Relaxed structures: TiCd

In TiCd, every Cd atom was replaced by Ag or Au. Each began in the structure of TiCd, and the atoms and the lattice relaxed within its symmetry.

TiAg (P4/nmm), relaxed in vdW-DF-C09 (SIESTA):
{"group": "P4/nmm", "origin": 2, "cell": {"a": 2.889, "c": 8.022}, "sites": [["Ag", "2c", 0.25, 0.25, 0.8718], ["Ti", "2c", 0.25, 0.25, 0.3833]]}

TiAu (P4/nmm), relaxed in vdW-DF-C09 (SIESTA):
{"group": "P4/nmm", "origin": 2, "cell": {"a": 3.294, "c": 6.106}, "sites": [["Au", "2c", 0.25, 0.25, 0.8588], ["Ti", "2c", 0.25, 0.25, 0.3662]]}

TiAg (P4/nmm), held on the lattice of TiCd, relaxed in PBE (VASP):
{"group": "P4/nmm", "origin": 2, "cell": {"a": 2.908, "c": 9.097}, "sites": [["Ag", "2c", 0.25, 0.25, 0.865], ["Ti", "2c", 0.25, 0.25, 0.3918]]}

TiAg (P4/nmm), held on the lattice of TiCd, relaxed in r2SCAN (our DFT code):
{"group": "P4/nmm", "origin": 2, "cell": {"a": 2.882, "c": 9.025}, "sites": [["Ag", "2c", 0.25, 0.25, 0.8676], ["Ti", "2c", 0.25, 0.25, 0.3906]]}

TiAg (P4/nmm), held on the lattice of TiCd, relaxed in vdW-DF-C09 (SIESTA):
{"group": "P4/nmm", "origin": 2, "cell": {"a": 2.865, "c": 8.884}, "sites": [["Ag", "2c", 0.25, 0.25, 0.869], ["Ti", "2c", 0.25, 0.25, 0.3887]]}
